Tetragonal SrLaFe2O5 from first principles

SrLaFe2O5 was built from BaYFe2O5 (P4/mmm) by replacing Ba by Sr, then replacing Y by La.

Structure relaxed by r2SCAN in our DFT code. Also run on that structure: the hybrid HSE06 (our DFT code). Relaxed separately: PBEsol (our DFT code).

Computing times, on virtual CPUs of a shared AMD EPYC server
Method | k-points | One run
r2SCAN (our DFT code) | 8×8×4 | 85 s on 1 CPU
r2SCAN (VASP) | 8×8×4 | not given
PBEsol (our DFT code) | 8×8×4 | 35 s on 1 CPU
r2SCAN+rVV10 (our DFT code) | 8×8×4 | 44 s on 1 CPU
HSE06 (our DFT code) | 8×8×4 | 67 s on 8 CPUs
HISS (our DFT code) | 4×4×2 | 92 s on 1 CPU
PBEsol+DMFT (w2dynamics) | 10×10×6 | not given
One run is the wall time to compute the 9-atom cell from scratch, at fixed geometry with those k-points, plus any analysis of its bands, orbitals and charges, which differs between methods. DMFT's k-points and times are for primitive cells, which can have fewer atoms, and one run covers its bands and all the iterations of its loop.

A machine-learned potential finds that this structure, once disturbed, distorts and gains at least 16 meV per atom. r2SCAN tends to overstate a metal's moments. HSE06 tends to make a metal's bands too wide and its moments too large, so a GGA is often nearer to measurement. Bulk SrLaFe2O5 was computed with parallel spins. At its relaxed geometry under PBEsol, the lower of two antiparallel starts ends within 15 meV per magnetic atom, so the true order is left open. That test may not hold for r2SCAN, which finds much larger moments. The k-mesh alone can make changes of about 3% in the density of states, so its trend here is hardly resolved.

Property | r2SCAN | HSE06 | PBEsol
Formation energy (eV/atom) | −2.487 | n/a | −2.248
Spin moment per atom (μB) | 0.97 | 1.00 | 0.75
Volume per atom (Å³) | 13.03 | n/a | 12.16
Bulk modulus (GPa) | n/a | n/a | 129

It has no band gap in r2SCAN, and the states at the Fermi level are mainly Fe d. It has none in HSE06 either. Dynamical mean-field theory (PBEsol+DMFT in w2dynamics; U = 7.2 eV and J = 0.82 eV on Fe d; a static U of 8 eV on O p; no 4f states) describes the paramagnet at 600 K. Such results depend on U and J, and some true Mott insulators stay metals. The paramagnet is a bad metal with frozen moments, and no quasiparticles at the Fermi level. It has unscreened d moments of up to 4.3 μB.

At 0 K, PBEsol finds no imaginary vibration at the zone centre, though the machine-learned potential PET-OMat-S finds it unstable, with imaginary vibration in a supercell of 36 atoms (down to 603i cm⁻¹).

data_SrLaFe2O5
_symmetry_space_group_name_H-M 'P4/mmm'
_symmetry_Int_Tables_number 123
_cell_length_a 3.944
_cell_length_b 3.944
_cell_length_c 7.542
_cell_angle_alpha 90
_cell_angle_beta 90
_cell_angle_gamma 90
loop_
_atom_site_label
_atom_site_fract_x
_atom_site_fract_y
_atom_site_fract_z
O1 0.5 0.5 0
O2 0 0.5 0.2898
Fe1 0.5 0.5 0.2589
La1 0 0 0.5
Sr1 0 0 0